Computed properties of PbZnSiSe4 (I-4)

The starting structure is that of ZnIn2Se4 (I-4), with In replaced by equal parts of Pb and Si in one ordered arrangement.

Our DFT code relaxed the cell in r2SCAN, with our DFT code's soft PAW datasets, plane waves to 500 eV, Gaussian smearing of 0.02 eV. That geometry also served for the hybrid HSE06@PBE (GPAW). A copy was also relaxed with PBEsol (our DFT code).

Computing times, on virtual CPUs of a shared Intel Xeon (Granite Rapids) server
Method | k-points | One run
r2SCAN (our DFT code) | 7×7×7 | 2.8 min on 2 CPUs
r2SCAN (VASP) | 7×7×7 | not given
PBEsol (our DFT code) | 7×7×7 | 2.6 min on 1 CPU
r2SCAN+rVV10 (our DFT code) | 7×7×7 | 1.9 min on 2 CPUs
HSE06@PBE (GPAW) | 4×4×4 | not given
One run is the wall time to compute the 7-atom cell from scratch, at fixed geometry with those k-points, plus any analysis of its bands, orbitals and charges, which differs between methods.

A machine-learned potential finds that this structure, once disturbed, distorts and gains at least 33 meV per atom. Spin-orbit coupling is left out of the properties listed below, though the crystal holds Pb.

data_PbZnSiSe4
_symmetry_space_group_name_H-M 'I-4'
_symmetry_Int_Tables_number 82
_cell_length_a 5.482
_cell_length_b 5.482
_cell_length_c 13.53
_cell_angle_alpha 90
_cell_angle_beta 90
_cell_angle_gamma 90
loop_
_atom_site_label
_atom_site_fract_x
_atom_site_fract_y
_atom_site_fract_z
Si1 0 0 0.5
Zn1 0 0 0
Se1 0.2376 0.2965 0.1026
Pb1 0.5 0 0.25

Zn has 4 Se at 2.50 Å; Si has 4 Se at 2.29 Å; Pb has 4 Se at 2.95 Å.

Property | Method and value
Band gap (eV) | r2SCAN gives 1.30, HSE06@PBE gives 1.60, PBEsol gives 1.00
Formation energy (eV/atom) | r2SCAN gives −0.525, PBEsol gives −0.390
Volume per atom (Å³) | r2SCAN gives 29.05, PBEsol gives 28.15
Harmonic-mean electron mass (m_e) | r2SCAN gives 0.554, PBEsol gives 0.709
Harmonic-mean hole mass (m_e) | r2SCAN gives 0.76, PBEsol gives 0.70

In r2SCAN the gap is indirect; the valence edge is mainly Se p.

At 0 K, the machine-learned potential PET-MAD-S 1.6+D3(BJ) finds it unstable against strain.